TaNbRu2 (P2/m)

The starting structure is that of NbRu (P4/mmm), with 1/2 of the Nb replaced by Ta in one ordered arrangement.

PBEsol: plane-wave DFT (Quantum ESPRESSO), gave the structure
PET-OMat-S: machine-learned potential, relaxed for itself
r2SCAN: meta-GGA DFT (VASP), at the PBEsol geometry

Computing times, on virtual CPUs of a shared server
Method | k-points | One run
PBEsol (Quantum ESPRESSO) | 8×12×4 | 2.3 min on 16 CPUs
r2SCAN (VASP) | 8×12×4 | not given
PET-OMat-S | n/a | under 1 s on 1 CPU
One run is the wall time to compute the 8-atom cell from scratch, at fixed geometry with those k-points, plus any analysis of its bands, orbitals and charges, which differs between methods.

The density of states is a broadened average over interpolated bands, and can be 20% or more from the value at the Fermi level itself.

The crystal is monoclinic (P2/m). Its primitive cell in POSCAR format:
TaNbRu2
1.0
4.5268 0 0.0882
0 3.0571 0
-0.8573 0 8.9259
Nb Ru Ta
2 4 2
Direct
0.2065 0 0.6106
0.7935 0 0.3894
0.2325 0.5 0.8803
0.7041 0.5 0.6411
0.2959 0.5 0.3589
0.7675 0.5 0.1197
0.7319 0 0.8732
0.2681 0 0.1268

At 0 K, PBEsol in the program VASP finds no imaginary vibration at the zone centre.

Property | Method and value
Formation energy (eV/atom) | PBEsol gives −0.296, PET-OMat-S gives −0.285
Volume per atom (Å³) | PBEsol gives 15.47, PET-OMat-S gives 16.10
Bulk modulus (GPa) | PET-OMat-S gives 232
Density of states at E_F (states/eV per atom) | PBEsol gives 0.55, r2SCAN gives 0.46
Highest phonon at Γ (cm⁻¹) | PET-OMat-S gives 230

It has no band gap in PBEsol, and the states at the Fermi level are mainly Ru d and Nb d.